Relaxed structures: BiVO4

A uniaxial stress strained BiVO4 along [110]. Positive strain is tensile. The atoms and the rest of the lattice relaxed, so that the only stress is the imposed one.

BiVO4 (I41/amd), relaxed in LDA (CP2K):
{"group": "I4_1/amd", "origin": 2, "cell": {"a": 7.267, "c": 6.385}, "sites": [["Bi", "4b", 0, 0.25, 0.375], ["O", "16h", 0, 0.0687, 0.7051], ["V", "4a", 0, 0.25, 0.875]]}

BiVO4 (I41/amd), -2.4% uniaxial strain along [110], relaxed in PBE (VASP):
{"group": "Fddd", "origin": 2, "cell": {"a": 6.491, "b": 10.211, "c": 10.655}, "sites": [["Bi", "8a", 0.125, 0.125, 0.125], ["O", "32h", 0.0442, 0.2827, 0.9637], ["V", "8b", 0.125, 0.125, 0.625]]}

BiVO4 (I41/amd), -2.4% uniaxial strain along [110], relaxed in LDA (CP2K):
{"group": "Fddd", "origin": 2, "cell": {"a": 6.391, "b": 10.03, "c": 10.489}, "sites": [["Bi", "8a", 0.125, 0.125, 0.125], ["O", "32h", 0.0449, 0.2822, 0.9637], ["V", "8b", 0.125, 0.125, 0.625]]}

BiVO4 (I41/amd), -1.2% uniaxial strain along [110], relaxed in PBE (VASP):
{"group": "Fddd", "origin": 2, "cell": {"a": 6.486, "b": 10.337, "c": 10.559}, "sites": [["Bi", "8a", 0.125, 0.125, 0.125], ["O", "32h", 0.0443, 0.2837, 0.9645], ["V", "8b", 0.125, 0.125, 0.625]]}

BiVO4 (I41/amd), -1.2% uniaxial strain along [110], relaxed in LDA (CP2K):
{"group": "Fddd", "origin": 2, "cell": {"a": 6.388, "b": 10.154, "c": 10.384}, "sites": [["Bi", "8a", 0.125, 0.125, 0.125], ["O", "32h", 0.0449, 0.2833, 0.9646], ["V", "8b", 0.125, 0.125, 0.625]]}

BiVO4 (I41/amd), +1.2% uniaxial strain along [110], relaxed in PBE (VASP):
{"group": "Fddd", "origin": 2, "cell": {"a": 6.474, "b": 10.366, "c": 10.588}, "sites": [["Bi", "8b", 0.125, 0.125, 0.625], ["O", "32h", 0.0445, 0.2838, 0.4644], ["V", "8a", 0.125, 0.125, 0.125]]}

BiVO4 (I41/amd), +1.2% uniaxial strain along [110], relaxed in LDA (CP2K):
{"group": "Fddd", "origin": 2, "cell": {"a": 6.382, "b": 10.17, "c": 10.4}, "sites": [["Bi", "8b", 0.125, 0.125, 0.625], ["O", "32h", 0.0449, 0.2834, 0.4646], ["V", "8a", 0.125, 0.125, 0.125]]}

BiVO4 (I41/amd), +2.4% uniaxial strain along [110], relaxed in PBE (VASP):
{"group": "Fddd", "origin": 2, "cell": {"a": 6.468, "b": 10.271, "c": 10.713}, "sites": [["Bi", "8b", 0.125, 0.125, 0.625], ["O", "32h", 0.0446, 0.283, 0.4634], ["V", "8a", 0.125, 0.125, 0.125]]}

BiVO4 (I41/amd), +2.4% uniaxial strain along [110], relaxed in LDA (CP2K):
{"group": "Fddd", "origin": 2, "cell": {"a": 6.378, "b": 10.062, "c": 10.524}, "sites": [["Bi", "8b", 0.125, 0.125, 0.625], ["O", "32h", 0.045, 0.2823, 0.4635], ["V", "8a", 0.125, 0.125, 0.125]]}

BiVO4 (I41/amd), +2.4% uniaxial strain along [110], other dimensions held, relaxed in PBE (VASP):
{"group": "Fddd", "origin": 2, "cell": {"a": 6.48, "b": 10.462, "c": 10.713}, "sites": [["Bi", "8b", 0.125, 0.125, 0.625], ["O", "32h", 0.0446, 0.2844, 0.4636], ["V", "8a", 0.125, 0.125, 0.125]]}

BiVO4 (I41/amd), +2.4% uniaxial strain along [110], other dimensions held, relaxed in LDA (CP2K):
{"group": "Fddd", "origin": 2, "cell": {"a": 6.385, "b": 10.277, "c": 10.524}, "sites": [["Bi", "8b", 0.125, 0.125, 0.625], ["O", "32h", 0.045, 0.284, 0.4639], ["V", "8a", 0.125, 0.125, 0.125]]}
